Relaxed structures: MoPtPdNi

Films of MoPtPdNi with (110) faces were cut to different thicknesses. Each has the bulk's composition, and bare surfaces. The in-plane lattice was held at the bulk's, and all atoms relaxed.

The (110) surface of MoPtPdNi (P4mm), 7.7 Å film, relaxed in r2SCAN:
16
Lattice="7.545 0 0 0 3.8488 0 0 0 18.7393" pbc="T T F"
Pd 3.434 1.924 6.442
Pt 5.597 0 6.483
Mo 0.055 1.924 6.611
Ni 1.693 0 6.67
Pd 3.518 0 8.397
Mo 7.5 0 8.363
Pt 5.56 1.924 8.38
Ni 1.699 1.924 8.467
Ni 1.699 0 10.273
Pd 3.518 1.924 10.343
Pt 5.56 0 10.359
Mo 7.5 1.924 10.377
Mo 0.055 0 12.128
Ni 1.693 1.924 12.07
Pd 3.434 0 12.298
Pt 5.597 1.924 12.256
